ScIn4N5 (I-4m2)

This crystal was modelled from ScAl4N5 (I-4m2; itself made from AlN by substitution) by replacing Al by In.

Method
r2SCAN: meta-GGA DFT (VASP), gave the structure
HSE06: hybrid DFT (VASP), at the r2SCAN geometry

Computing times, on virtual CPUs of a shared AMD EPYC server
Method | k-points | One run
r2SCAN (VASP) | 7×7×7 | 5.3 min on 2 CPUs
MS2 (VASP) | 7×7×7 | 21 min on 1 CPU
MS0 (VASP) | 7×7×7 | 4.6 min on 2 CPUs
B3PW91 (VASP) | 4×4×4 | 17 min on 16 CPUs
HSE06 (VASP) | 4×4×4 | 21 min on 16 CPUs
One run is the wall time to compute the 10-atom cell from scratch, at fixed geometry with those k-points, plus any analysis of its bands, orbitals and charges, which differs between methods.

For the thermal conductivity, force constants were fitted to randomly displaced supercells, with k-meshes of their own, for the phonons' Boltzmann equation with three-phonon, four-phonon and isotope scattering. The crystal is perfect, ordered and at its 0 K volume, and conduction and scattering by electrons are left out. With r2SCAN or PBEsol, half of about 90 measured crystals came within a fifth and nine in ten within a factor of 2, not counting the softest and most anharmonic, for which no value is given. Where no program gave Born charges under r2SCAN, PBEsol's were used, which in eleven tests changed a value by up to 4%. A random alloy can conduct several times less than an ordered one, and tens of times less if its masses differ widely. A learned potential lacks long-range dipole forces, and is typically 10 to 25% from DFT.

Structure
{"space_group": "I-4m2 (No. 119)", "abc_angstrom": [3.531, 3.531, 24.742], "angles": [90, 90, 90], "sites": [["N", "4f", 0, 0.5, 0.0466], ["N", "4f", 0.5, 0, 0.1487], ["N", "2c", 0, 0.5, 0.25], ["In", "4e", 0, 0, 0.4022], ["In", "4e", 0, 0, 0.1993], ["Sc", "2a", 0, 0, 0]]}

Properties
Method | Band gap (eV) | Formation energy (eV/atom) | Volume per atom (Å³) | Mean lattice thermal conductivity at 300 K (W/(m K))
r2SCAN | 0.53 | −0.464 | 15.42 | 51.5
HSE06 | 1.15 | n/a | n/a | n/a

In r2SCAN the gap is indirect; the valence edge is mainly N p; the conduction edge is mainly In s and N s. MS0 in the program VASP disagrees on the formation energy, giving −0.278 eV/atom. OptB88-vdW in the program Quantum ESPRESSO disagrees on the band gap, giving 0.20 eV.

Stability
At 0 K, r2SCAN finds no imaginary vibration at the zone centre.